Relaxed structures: Fe13Ge3

In Fe13Ge3, every Ge atom was replaced by Si or Sn. Each began in the structure of Fe13Ge3, and the atoms and the lattice relaxed within its symmetry.

Fe13Sn3 (Pm-3m), held on the lattice of Fe13Ge3, spin-polarized, relaxed in PBEsol (VASP):
{"group": "Pm-3m", "cell": {"a": 5.63}, "sites": [["Fe", "1a", 0, 0, 0], ["Fe", "1b", 0.5, 0.5, 0.5], ["Fe", "3c", 0, 0.5, 0.5], ["Fe", "8g", 0.2619, 0.2619, 0.2619], ["Sn", "3d", 0, 0, 0.5]]}
